Relaxed structures: Ta4Co6RhCu

The amount of Fe in Ta4Co6RhCu was varied, by putting it in place of one Co atom (site 1 of 4) in cells of 36 and 12 atoms. In each cell the atoms and the lattice relaxed.

Fe substituting for Co (site 1 of 4) in Ta4Co6RhCu (Cm), 16.7% Fe, spin-polarized, relaxed in PBEsol:
12
Lattice="0 -4.776 0 -4.1717 2.388 -0.0291 -0.054 0 -7.7" pbc="T T T"
Co -0.075 0 -7.655
Ta -1.42 -2.388 -7.269
Co -3.491 -1.176 -5.808
Fe -1.469 0 -5.808
Co -3.491 1.176 -5.808
Ta -1.433 -2.388 -4.403
Cu -0.118 0 -3.876
Ta -2.853 0 -3.38
Rh -2.752 -2.388 -1.988
Co -0.669 -3.569 -1.868
Co -0.669 -1.207 -1.868
Ta -2.77 0 -0.464
